Monoclinic InGa4AlNAs5 from first principles

InGa4AlNAs5 was modelled from In5AlNP5 (Cm; itself made from InP by substitution) by replacing 80% of the In by Ga in an ordered pattern, then replacing P by As.

How was it computed?
The geometry is from r2SCAN (our DFT code, 500 eV cutoff) under symmetry constraints. Single-point runs followed with the hybrid LC-ωPBE+SOC (our DFT code). Values from PBEsol (our DFT code) follow a separate relaxation.

Computing times, on virtual CPUs of a shared AMD EPYC server
Method | k-points | One run
r2SCAN (our DFT code) | 9×6×9 | 2.8 min on 4 CPUs
r2SCAN (VASP) | 9×6×9 | not given
PBEsol (our DFT code) | 9×6×9 | 3.3 min on 2 CPUs
SCAN+rVV10 (VASP) | 9×6×9 | not given
LC-ωPBE+SOC (our DFT code) | 5×3×5 | 7.2 min on 12 CPUs
HSE06 (our DFT code) | 9×6×9 | 2.2 min on 16 CPUs
One run is the wall time to compute the 12-atom cell from scratch, at fixed geometry with those k-points, plus any analysis of its bands, orbitals and charges, which differs between methods.

LC-ωPBE is a long-range-corrected hybrid that was made for molecules, and leaves out a solid's screening. LC-ωPBE typically makes a semiconductor's gap 4.5 eV too wide.

Where are the atoms?
data_InGa4AlNAs5
_symmetry_space_group_name_H-M 'Cm'
_symmetry_Int_Tables_number 8
_cell_length_a 20.253
_cell_length_b 3.939
_cell_length_c 6.812
_cell_angle_alpha 90
_cell_angle_beta 109.28
_cell_angle_gamma 90
loop_
_atom_site_label
_atom_site_fract_x
_atom_site_fract_y
_atom_site_fract_z
N1 0.4531 0 0.7681
Al1 0.8321 0 0.169
As1 0.6204 0 0.6334
As2 0.2987 0 0.9535
As3 0.9575 0 0.307
As4 0.1275 0 0.1212
As5 0.7941 0 0.4687
In1 0.9896 0 0.9516
Ga1 0.6642 0 0.3414
Ga2 0.3494 0 0.6713
Ga3 0.4913 0 0.5335
Ga4 0.1721 0 0.8311

What does the calculation predict?
Property | Method and value
Band gap (eV) | r2SCAN gives 0.00, PBEsol gives 0.00, LC-ωPBE+SOC gives 4.14
Formation energy (eV/atom) | r2SCAN gives −0.393, PBEsol gives −0.254
Volume per atom (Å³) | r2SCAN gives 21.37, PBEsol gives 21.27

It has no band gap in r2SCAN. The tight-binding model GFN1-xTB has no result, as it failed a test of convergence.

What is known of its stability?
At 0 K, the machine-learned potential PET-OMat-S finds no imaginary vibration in a supercell of 48 atoms.